Relaxed structures: Hf2TaS5Te

In Hf2TaS5Te, one S atom in 20 (site 2 of 5) was replaced by N or Se. All runs used one cell of 36 atoms, in which the atoms and the lattice relaxed.

Hf2TaS5Te (P1), relaxed in r2SCAN+D3(BJ):
36
Lattice="0.0437 7.1619 6.1812 -0.0447 7.1625 -6.1819 -9.3188 -1.7899 -0.0703" pbc="T T T"
S -7.291 5.372 -4.84
S -4.24 7.163 -4.815
Te -1.053 5.372 -4.343
Te -1.053 8.953 -4.343
S -5.166 1.791 -1.602
S -5.167 5.372 -1.602
S -5.167 8.953 -1.602
S -8.344 3.582 -1.544
S -8.344 7.163 -1.544
S -8.345 10.744 -1.544
S -1.973 3.581 -1.441
S -1.974 7.162 -1.441
S -1.974 10.743 -1.441
Hf -6.235 0 -0.144
Ta -9.266 1.791 -0.089
Hf -3.16 1.791 -0.08
Hf -6.235 3.581 -0.144
Ta -9.266 5.372 -0.089
Hf -3.16 5.372 -0.081
Hf -6.235 7.162 -0.144
Ta -9.267 8.953 -0.09
Hf -3.161 8.953 -0.081
Hf -6.236 10.743 -0.144
Hf -3.161 12.534 -0.081
S -7.247 1.791 1.342
S -7.247 5.372 1.342
S -7.248 8.953 1.341
S -4.196 3.581 1.367
S -4.196 7.163 1.367
S -4.196 10.744 1.367
Te -1.009 5.372 1.838
Te -1.009 8.953 1.838
S -5.122 5.372 4.579
S -8.3 7.163 4.637
S -1.929 7.162 4.74
Ta -9.222 5.372 6.092

Hf2TaS5Te (P1), relaxed in rVV10:
36
Lattice="0.0489 7.2441 6.1799 -0.0498 7.2443 -6.1803 -9.4254 -1.8105 -0.0773" pbc="T T T"
S -7.378 5.433 -4.821
S -4.293 7.245 -4.795
Te -1.072 5.434 -4.315
Te -1.072 9.056 -4.315
S -5.227 1.811 -1.627
S -8.434 3.623 -1.575
S -5.228 5.434 -1.627
S -8.435 7.245 -1.575
S -5.228 9.056 -1.627
S -8.435 10.867 -1.576
S -1.999 3.622 -1.46
S -1.999 7.244 -1.46
S -1.999 10.866 -1.46
Hf -6.306 0 -0.143
Ta -9.365 1.811 -0.105
Hf -3.202 1.811 -0.087
Hf -6.306 3.622 -0.143
Ta -9.365 5.434 -0.105
Hf -3.202 5.433 -0.087
Hf -6.306 7.244 -0.144
Ta -9.365 9.056 -0.105
Hf -3.203 9.055 -0.087
Hf -6.307 10.866 -0.144
Hf -3.203 12.678 -0.087
S -7.329 1.811 1.359
S -4.243 3.622 1.386
S -7.329 5.433 1.359
S -4.244 7.244 1.385
S -7.329 9.055 1.359
S -4.244 10.867 1.385
Te -1.023 5.434 1.865
Te -1.023 9.056 1.865
S -5.178 5.433 4.553
S -8.385 7.245 4.605
S -1.949 7.244 4.72
Ta -9.316 5.433 6.075

N substituting for S (site 2 of 5) in Hf2TaS5Te (P1), 1 in 20, relaxed in r2SCAN+D3(BJ) (doubtful: the cells may differ in a second way, such as a distortion that only some of them made, so their differences needn't come from the stated change):
36
Lattice="0.0227 7.1368 6.1962 -0.0172 7.1593 -6.2226 -9.3679 -1.7905 -0.0302" pbc="T T T"
S -7.279 5.458 -4.863
Te -0.974 5.39 -4.458
Te -1.053 8.991 -4.348
S -5.192 1.841 -1.646
S -8.335 3.593 -1.59
S -5.159 5.369 -1.589
S -5.207 8.927 -1.557
S -8.343 7.07 -1.543
S -1.963 3.567 -1.385
S -1.989 7.144 -1.389
S -1.997 10.705 -1.368
S -8.492 10.708 -1.327
Hf -6.232 3.567 -0.151
Ta -9.313 -1.498 -0.05
Hf -6.073 0.008 -0.094
Ta -9.3 1.94 -0.07
Hf -3.169 5.338 -0.076
Hf -6.268 7.116 -0.104
Hf -6.334 10.732 -0.123
Hf -3.264 1.663 -0.023
Ta -9.313 5.233 -0.042
Hf -3.231 8.941 -0.045
Ta -0.015 10.436 -0.011
Hf -3.234 12.642 0.035
N -4.2 0.015 0.694
S -7.261 1.798 1.33
S -7.303 8.871 1.348
S -4.22 3.541 1.383
S -7.282 5.32 1.363
S -4.211 7.124 1.399
S -4.251 10.744 1.391
Te -1.02 5.347 1.903
Te -1.046 8.885 1.901
S -5.195 5.266 4.617
S -8.282 7.214 4.665
S -1.893 7.156 4.786

N substituting for S (site 2 of 5) in Hf2TaS5Te (P1), 1 in 20, relaxed in rVV10:
36
Lattice="0.0582 7.2265 6.1777 -0.057 7.2261 -6.1773 -9.4373 -1.8074 -0.09" pbc="T T T"
N -4.298 7.227 -5.499
S -7.384 5.443 -4.833
Te -1.099 5.436 -4.32
Te -1.097 9.028 -4.313
S -5.265 1.867 -1.67
S -8.448 3.63 -1.575
S -5.223 5.434 -1.605
S -8.43 7.212 -1.562
S -5.222 9.016 -1.6
S -8.45 10.823 -1.553
S -1.996 3.593 -1.417
S -2.008 7.226 -1.416
S -2.002 10.858 -1.417
Hf -6.144 0.006 -0.096
Ta -9.382 1.832 -0.138
Hf -6.304 3.613 -0.136
Ta -9.379 5.416 -0.082
Hf -3.209 5.4 -0.061
Hf -6.305 7.223 -0.095
Ta -9.397 8.984 -0.119
Hf -3.201 9.053 -0.057
Hf -6.311 10.833 -0.137
Hf -3.291 1.67 -0.038
Hf -3.297 12.778 -0.036
S -7.333 1.788 1.343
S -4.257 3.57 1.397
S -7.346 5.412 1.382
S -4.239 7.223 1.417
S -7.356 9.034 1.371
S -4.258 10.881 1.399
Te -1.025 5.404 1.893
Te -1.034 9.036 1.905
S -5.21 5.359 4.512
S -8.348 7.24 4.623
S -1.876 7.227 4.697
Ta -9.302 5.452 6.043

Se substituting for S (site 2 of 5) in Hf2TaS5Te (P1), 1 in 20, relaxed in r2SCAN+D3(BJ) (doubtful: the cells may differ in a second way, such as a distortion that only some of them made, so their differences needn't come from the stated change):
36
Lattice="0.017 7.1693 6.2219 -0.0181 7.1634 -6.2149 -9.3602 -1.791 -0.0303" pbc="T T T"
S -7.29 5.397 -4.873
Se -4.229 7.173 -4.658
Te -1.035 5.426 -4.336
Te -1.031 8.959 -4.324
S -5.164 1.785 -1.604
S -8.346 3.509 -1.563
S -5.217 5.384 -1.567
S -8.342 10.824 -1.556
S -5.185 8.943 -1.539
S -1.984 3.588 -1.432
S -1.988 7.133 -1.393
S -1.98 10.765 -1.396
S -8.485 7.159 -1.333
Hf -6.259 0.008 -0.155
Ta -9.29 -1.644 -0.061
Ta -9.293 1.649 -0.059
Hf -3.149 1.812 -0.094
Hf -6.259 3.541 -0.137
Hf -3.219 5.353 -0.07
Hf -6.339 7.176 -0.118
Hf -6.237 10.776 -0.141
Hf -3.169 12.565 -0.077
Ta -9.332 5.092 -0.037
Hf -3.148 8.943 0.006
Ta -9.345 9.241 -0.042
S -7.288 5.309 1.349
S -7.285 9.025 1.346
S -7.272 1.763 1.356
S -4.219 3.576 1.382
S -4.24 7.15 1.386
S -4.213 10.762 1.381
Te -0.94 8.958 1.756
Te -1.039 5.317 1.879
S -5.141 5.389 4.619
S -8.315 7.172 4.613
S -1.97 7.191 4.791

Se substituting for S (site 2 of 5) in Hf2TaS5Te (P1), 1 in 20, relaxed in rVV10:
36
Lattice="0.0403 7.254 6.1893 -0.0411 7.2539 -6.1892 -9.438 -1.8129 -0.0639" pbc="T T T"
S -7.383 5.437 -4.824
Se -4.291 7.254 -4.616
Te -1.057 5.442 -4.327
Te -1.057 9.067 -4.326
S -5.235 1.809 -1.617
S -8.448 3.624 -1.559
S -5.243 5.441 -1.612
S -8.451 7.259 -1.554
S -5.241 9.068 -1.616
S -8.442 10.887 -1.575
S -2.001 3.637 -1.467
S -2.002 7.254 -1.46
S -2 10.872 -1.468
Hf -6.328 -0.002 -0.15
Ta -9.376 1.78 -0.094
Hf -3.194 1.831 -0.104
Hf -6.32 3.624 -0.133
Ta -9.382 5.436 -0.099
Hf -3.208 5.44 -0.084
Hf -6.322 7.257 -0.132
Ta -9.386 9.101 -0.095
Hf -3.209 9.066 -0.082
Hf -6.314 10.883 -0.136
Hf -3.193 12.68 -0.102
S -7.342 1.813 1.364
S -4.246 3.633 1.383
S -7.341 5.439 1.366
S -4.249 7.254 1.387
S -7.338 9.072 1.365
S -4.246 10.875 1.383
Te -1.02 5.438 1.855
Te -1.019 9.07 1.855
S -5.192 5.445 4.571
S -8.409 7.251 4.604
S -1.969 7.254 4.734
Ta -9.325 5.446 6.092
